Relaxed structures: Pb3Sn2S2Te3

In Pb3Sn2S2Te3, one Sn atom in 6 (next to 3 S and 3 Te) was replaced by Al or In. All runs used one cell of 30 atoms, in which the atoms and the lattice relaxed.

Pb3Sn2S2Te3 (Cm), relaxed in PBEsol:
{"group": "Cm", "cell": {"a": 7.542, "b": 4.364, "c": 17.952, "beta": 97.97}, "sites": [["Pb", "2a", 0.0963, 0, 0.2862], ["Pb", "2a", 0.2023, 0.5, 0.1065], ["Pb", "2a", 0.4051, 0.5, 0.7171], ["S", "2a", 0.101, 0.5, 0.8061], ["S", "2a", 0.3984, 0, 0.1959], ["Sn", "2a", 0.0004, 0.5, 0.5016], ["Sn", "2a", 0.2985, 0, 0.8901], ["Te", "2a", 0.2008, 0, 0.6053], ["Te", "2a", 0.2991, 0.5, 0.397], ["Te", "2a", 0.498, 0.5, 0.9943]]}

Al substituting for Sn (next to 3 S and 3 Te) in Pb3Sn2S2Te3 (Cm), 1 in 6, relaxed in PBEsol:
30
Lattice="-6.5226 3.7617 0.0103 6.5267 3.7688 -0.0196 -2.1349 -1.2344 -17.6002" pbc="T T T"
Te -4.222 2.578 -17.411
Te -0.092 2.625 -17.372
Te -2.117 6.131 -17.371
Sn 0.067 0.057 -15.701
Sn 2.261 3.793 -15.711
Al -2.093 3.81 -15.502
S -2.149 1.677 -14.417
S -3.97 4.824 -14.415
S -0.292 4.847 -14.324
Pb -4.321 2.521 -12.696
Pb 0.01 2.515 -12.673
Pb -2.161 6.276 -12.674
Te -2.171 3.762 -10.808
Te -6.508 3.752 -10.668
Te 2.18 3.778 -10.687
Sn 2.165 1.277 -8.853
Sn -2.16 1.231 -8.843
Sn 0.029 5.033 -8.839
Te -4.337 2.512 -7.018
Te 0.008 2.501 -6.99
Te 4.35 2.518 -7.001
Pb -6.501 3.734 -5
Pb -2.141 3.781 -5.005
Pb 2.165 3.796 -5.019
S -2.154 1.247 -3.427
S 2.181 1.273 -3.438
S -0.033 4.995 -3.36
Pb 0.02 2.469 -1.82
Pb 4.326 2.548 -1.83
Pb -4.266 2.554 -1.823

In substituting for Sn (next to 3 S and 3 Te) in Pb3Sn2S2Te3 (Cm), 1 in 6, relaxed in PBEsol:
30
Lattice="-6.5231 3.7691 0.0034 6.5204 3.7646 -0.0068 -2.1596 -1.2468 -17.7766" pbc="T T T"
Te -4.315 2.532 -17.671
Te 0.007 2.526 -17.672
Te -2.16 6.278 -17.672
Sn 0.007 0.012 -15.835
In -2.161 3.776 -15.784
Sn 2.186 3.766 -15.839
S -2.155 1.3 -14.337
S -4.302 5.019 -14.337
S -0.044 4.998 -14.338
Pb -4.354 2.509 -12.768
Pb 0.019 2.508 -12.765
Pb 4.355 2.529 -12.769
Te -6.513 3.768 -10.76
Te -2.174 3.768 -10.782
Te 2.177 3.775 -10.766
Sn -2.168 1.26 -8.924
Sn 2.18 1.259 -8.928
Sn 0.007 5.028 -8.931
Te -4.346 2.514 -7.063
Te 0.012 2.516 -7.066
Te 4.357 2.518 -7.069
Pb 0.004 0.003 -5.075
Pb -2.166 3.773 -5.085
Pb 2.177 3.769 -5.079
S -2.168 1.275 -3.48
S -4.33 5.02 -3.48
S 0.001 5.024 -3.5
Pb -4.338 2.519 -1.86
Pb -0.01 2.495 -1.867
Pb 4.329 2.51 -1.871
